Relaxed structures: Mn2Fe3

Films of Mn2Fe3 with (001) faces were cut to different thicknesses. Each has the bulk's composition, and bare surfaces. Indices refer to the conventional cell of the ordered crystal (C2/m). On the cubic axes of the simpler crystal in which Mn and Fe aren't told apart, (001) is of the type {310}. The in-plane lattice was held at the bulk's, and all atoms relaxed.

Mn2Fe3 (C2/m), spin-polarized, relaxed in PBEsol:
{"group": "C2/m", "cell": {"a": 8.736, "b": 2.773, "c": 6.203, "beta": 134.55}, "sites": [["Fe", "2d", 0, 0.5, 0.5], ["Fe", "4i", 0.2007, 0.5, 0.3009], ["Mn", "4i", 0.103, 0, 0.9048]]}

The (001) surface of Mn2Fe3 (C2/m), 4.4 Å film, spin-polarized, relaxed in PBEsol:
5
Lattice="2.7734 0 0 -1.3867 4.3681 0 0 0 16.5785" pbc="T T F"
Mn 0 1.408 6.509
Fe 0 3.923 7.433
Fe 1.387 2.177 8.289
Fe 0 0.43 9.145
Mn 0 2.945 10.07

The (001) surface of Mn2Fe3 (C2/m), 8.8 Å film, spin-polarized, relaxed in PBEsol:
10
Lattice="2.7734 0 0 -1.3867 4.3681 0 0 0 20.9978" pbc="T T F"
Mn 0 1.397 6.492
Fe 0 3.923 7.407
Fe 1.387 2.229 8.329
Fe 0 0.438 9.146
Mn 0 3.038 10.1
Mn 1.387 1.3 10.897
Fe 1.387 3.9 11.852
Fe 0 2.11 12.669
Fe 1.387 0.415 13.591
Mn 1.387 2.941 14.506

The (001) surface of Mn2Fe3 (C2/m), 13.3 Å film, spin-polarized, relaxed in PBEsol:
15
Lattice="2.7734 0 0 -1.3867 4.3681 0 0 0 25.417" pbc="T T F"
Mn 0 1.394 6.499
Fe 0 3.923 7.418
Fe 1.387 2.227 8.318
Fe 0 0.444 9.15
Mn 0 3.033 10.081
Mn 1.387 1.294 10.905
Fe 1.387 3.914 11.828
Fe 0 2.162 12.709
Fe 1.387 0.409 13.589
Mn 1.387 3.029 14.512
Mn 0 1.29 15.336
Fe 0 3.879 16.267
Fe 1.387 2.096 17.099
Fe 0 0.4 17.999
Mn 0 2.929 18.918
